Relaxed structures: Al4N2PAs

In Al4N2PAs, one As atom in 4 was replaced by C, Si or Se. All runs used one cell of 32 atoms, in which the atoms and the lattice relaxed.

Al4N2PAs (P3m1), relaxed in r2SCAN+SOC:
{"group": "P3m1", "cell": {"a": 3.525, "c": 11.514}, "sites": [["Al", "1b", "1/3", "2/3", 0.0445], ["Al", "1b", "1/3", "2/3", 0.4481], ["Al", "1c", "2/3", "1/3", 0.2445], ["Al", "1c", "2/3", "1/3", 0.7548], ["As", "1c", "2/3", "1/3", 0.5432], ["N", "1b", "1/3", "2/3", 0.2837], ["N", "1c", "2/3", "1/3", 0.083], ["P", "1b", "1/3", "2/3", 0.8382]]}

C substituting for As in Al4N2PAs (P3m1), 1 in 4, relaxed in r2SCAN:
{"group": "P3m1", "cell": {"a": 6.896, "c": 11.385}, "sites": [["Al", "1a", 0, 0, 0.0522], ["Al", "1a", 0, 0, 0.4483], ["Al", "1c", "2/3", "1/3", 0.2456], ["Al", "1c", "2/3", "1/3", 0.7013], ["Al", "3d", 0.1673, 0.3345, 0.7571], ["Al", "3d", 0.1704, 0.3408, 0.2491], ["Al", "3d", 0.501, 0.0021, 0.0405], ["Al", "3d", 0.5203, 0.0405, 0.4586], ["As", "3d", 0.1696, 0.3392, 0.547], ["C", "1c", "2/3", "1/3", 0.5261], ["N", "1a", 0, 0, 0.2835], ["N", "1c", "2/3", "1/3", 0.0827], ["N", "3d", 0.1692, 0.3384, 0.0841], ["N", "3d", 0.5019, 0.0038, 0.2912], ["P", "1a", 0, 0, 0.8463], ["P", "3d", 0.513, 0.0261, 0.8304]]}

C substituting for As in Al4N2PAs (P3m1), 1 in 4, relaxed in PBEsol:
{"group": "P3m1", "cell": {"a": 6.882, "c": 11.396}, "sites": [["Al", "1a", 0, 0, 0.0528], ["Al", "1a", 0, 0, 0.448], ["Al", "1c", "2/3", "1/3", 0.2458], ["Al", "1c", "2/3", "1/3", 0.6981], ["Al", "3d", 0.1682, 0.3364, 0.7585], ["Al", "3d", 0.1703, 0.3407, 0.2492], ["Al", "3d", 0.501, 0.0021, 0.0414], ["Al", "3d", 0.5197, 0.0394, 0.4575], ["As", "3d", 0.1699, 0.3398, 0.5481], ["C", "1c", "2/3", "1/3", 0.5241], ["N", "1a", 0, 0, 0.2823], ["N", "1c", "2/3", "1/3", 0.0826], ["N", "3d", 0.1693, 0.3385, 0.0837], ["N", "3d", 0.5016, 0.0033, 0.2899], ["P", "1a", 0, 0, 0.8473], ["P", "3d", 0.5156, 0.0311, 0.8312]]}

C substituting for As in Al4N2PAs (P3m1), 1 in 4, relaxed in r2SCAN+SOC:
{"group": "P3m1", "cell": {"a": 6.896, "c": 11.385}, "sites": [["Al", "1a", 0, 0, 0.0521], ["Al", "1a", 0, 0, 0.4483], ["Al", "1c", "2/3", "1/3", 0.2456], ["Al", "1c", "2/3", "1/3", 0.7013], ["Al", "3d", 0.1673, 0.3345, 0.7571], ["Al", "3d", 0.1704, 0.3408, 0.2491], ["Al", "3d", 0.5011, 0.0021, 0.0405], ["Al", "3d", 0.5203, 0.0405, 0.4586], ["As", "3d", 0.1696, 0.3391, 0.547], ["C", "1c", "2/3", "1/3", 0.5261], ["N", "1a", 0, 0, 0.2835], ["N", "1c", "2/3", "1/3", 0.0827], ["N", "3d", 0.1692, 0.3384, 0.0841], ["N", "3d", 0.5019, 0.0038, 0.2912], ["P", "1a", 0, 0, 0.8462], ["P", "3d", 0.513, 0.026, 0.8304]]}

Si substituting for As in Al4N2PAs (P3m1), 1 in 4, relaxed in r2SCAN:
{"group": "P3m1", "cell": {"a": 6.98, "c": 11.655}, "sites": [["Al", "1a", 0, 0, 0.0411], ["Al", "1a", 0, 0, 0.4492], ["Al", "1c", "2/3", "1/3", 0.2442], ["Al", "1c", "2/3", "1/3", 0.7561], ["Al", "3d", 0.1666, 0.3331, 0.2429], ["Al", "3d", 0.1678, 0.3356, 0.7552], ["Al", "3d", 0.5001, 0.0002, 0.0441], ["Al", "3d", 0.5037, 0.0074, 0.4442], ["As", "3d", 0.1684, 0.3368, 0.5449], ["N", "1a", 0, 0, 0.2864], ["N", "1c", "2/3", "1/3", 0.0839], ["N", "3d", 0.0023, 0.5012, 0.282], ["N", "3d", 0.1657, 0.3314, 0.0831], ["P", "1a", 0, 0, 0.8371], ["P", "3d", 0.0001, 0.5001, 0.8411], ["Si", "1c", "2/3", "1/3", 0.5496]]}

Si substituting for As in Al4N2PAs (P3m1), 1 in 4, relaxed in PBEsol:
{"group": "P3m1", "cell": {"a": 6.948, "c": 11.722}, "sites": [["Al", "1a", 0, 0, 0.0418], ["Al", "1a", 0, 0, 0.4474], ["Al", "1c", "2/3", "1/3", 0.2433], ["Al", "1c", "2/3", "1/3", 0.7576], ["Al", "3d", 0.1663, 0.3325, 0.2427], ["Al", "3d", 0.1679, 0.3358, 0.7553], ["Al", "3d", 0.5, 0, 0.0452], ["Al", "3d", 0.5043, 0.0086, 0.4419], ["As", "3d", 0.1687, 0.3375, 0.5456], ["N", "1a", 0, 0, 0.2853], ["N", "1c", "2/3", "1/3", 0.0833], ["N", "3d", 0.0018, 0.5009, 0.2806], ["N", "3d", 0.1657, 0.3314, 0.0829], ["P", "1a", 0, 0, 0.8383], ["P", "3d", 0.0008, 0.5004, 0.8429], ["Si", "1c", "2/3", "1/3", 0.5518]]}

Si substituting for As in Al4N2PAs (P3m1), 1 in 4, relaxed in r2SCAN+SOC:
{"group": "P3m1", "cell": {"a": 6.98, "c": 11.655}, "sites": [["Al", "1a", 0, 0, 0.0411], ["Al", "1a", 0, 0, 0.4492], ["Al", "1c", "2/3", "1/3", 0.2442], ["Al", "1c", "2/3", "1/3", 0.756], ["Al", "3d", 0.1666, 0.3331, 0.2429], ["Al", "3d", 0.1678, 0.3356, 0.7552], ["Al", "3d", 0.5001, 0.0003, 0.0441], ["Al", "3d", 0.5037, 0.0074, 0.4442], ["As", "3d", 0.1684, 0.3367, 0.5449], ["N", "1a", 0, 0, 0.2865], ["N", "1c", "2/3", "1/3", 0.0839], ["N", "3d", 0.0023, 0.5011, 0.282], ["N", "3d", 0.1657, 0.3314, 0.0831], ["P", "1a", 0, 0, 0.8371], ["P", "3d", 0.0001, 0.5001, 0.8411], ["Si", "1c", "2/3", "1/3", 0.5495]]}

Se substituting for As in Al4N2PAs (P3m1), 1 in 4, relaxed in r2SCAN:
{"group": "P3m1", "cell": {"a": 7.033, "c": 11.632}, "sites": [["Al", "1a", 0, 0, 0.0466], ["Al", "1a", 0, 0, 0.4429], ["Al", "1c", "2/3", "1/3", 0.2427], ["Al", "1c", "2/3", "1/3", 0.7652], ["Al", "3d", 0.001, 0.5005, 0.0446], ["Al", "3d", 0.0089, 0.5045, 0.4447], ["Al", "3d", 0.1648, 0.3296, 0.7546], ["Al", "3d", 0.1663, 0.3325, 0.2436], ["As", "3d", 0.1648, 0.3296, 0.5439], ["N", "1a", 0, 0, 0.2813], ["N", "1c", "2/3", "1/3", 0.0822], ["N", "3d", 0.1672, 0.3345, 0.0833], ["N", "3d", 0.5013, 0.0025, 0.2842], ["P", "1a", 0, 0, 0.8416], ["P", "3d", 0.0049, 0.5025, 0.8388], ["Se", "1c", "2/3", "1/3", 0.5446]]}

Se substituting for As in Al4N2PAs (P3m1), 1 in 4, relaxed in PBEsol:
{"group": "P3m1", "cell": {"a": 7.018, "c": 11.641}, "sites": [["Al", "1a", 0, 0, 0.0485], ["Al", "1a", 0, 0, 0.4411], ["Al", "1c", "2/3", "1/3", 0.2427], ["Al", "1c", "2/3", "1/3", 0.7654], ["Al", "3d", 0.0011, 0.5005, 0.0452], ["Al", "3d", 0.0085, 0.5043, 0.4442], ["Al", "3d", 0.1643, 0.3286, 0.7544], ["Al", "3d", 0.1666, 0.3332, 0.2438], ["As", "3d", 0.1644, 0.3288, 0.544], ["N", "1a", 0, 0, 0.2792], ["N", "1c", "2/3", "1/3", 0.0817], ["N", "3d", 0.1674, 0.3348, 0.083], ["N", "3d", 0.5012, 0.0024, 0.2831], ["P", "1a", 0, 0, 0.8435], ["P", "3d", 0.0058, 0.5029, 0.8396], ["Se", "1c", "2/3", "1/3", 0.5458]]}

Se substituting for As in Al4N2PAs (P3m1), 1 in 4, relaxed in r2SCAN+SOC:
{"group": "P3m1", "cell": {"a": 7.033, "c": 11.631}, "sites": [["Al", "1a", 0, 0, 0.0466], ["Al", "1a", 0, 0, 0.4429], ["Al", "1c", "2/3", "1/3", 0.2427], ["Al", "1c", "2/3", "1/3", 0.765], ["Al", "3d", 0.001, 0.5005, 0.0446], ["Al", "3d", 0.009, 0.5045, 0.4447], ["Al", "3d", 0.1648, 0.3297, 0.7546], ["Al", "3d", 0.1663, 0.3325, 0.2436], ["As", "3d", 0.1648, 0.3296, 0.5439], ["N", "1a", 0, 0, 0.2813], ["N", "1c", "2/3", "1/3", 0.0822], ["N", "3d", 0.1672, 0.3344, 0.0833], ["N", "3d", 0.5012, 0.0025, 0.2842], ["P", "1a", 0, 0, 0.8415], ["P", "3d", 0.0049, 0.5024, 0.8388], ["Se", "1c", "2/3", "1/3", 0.5445]]}
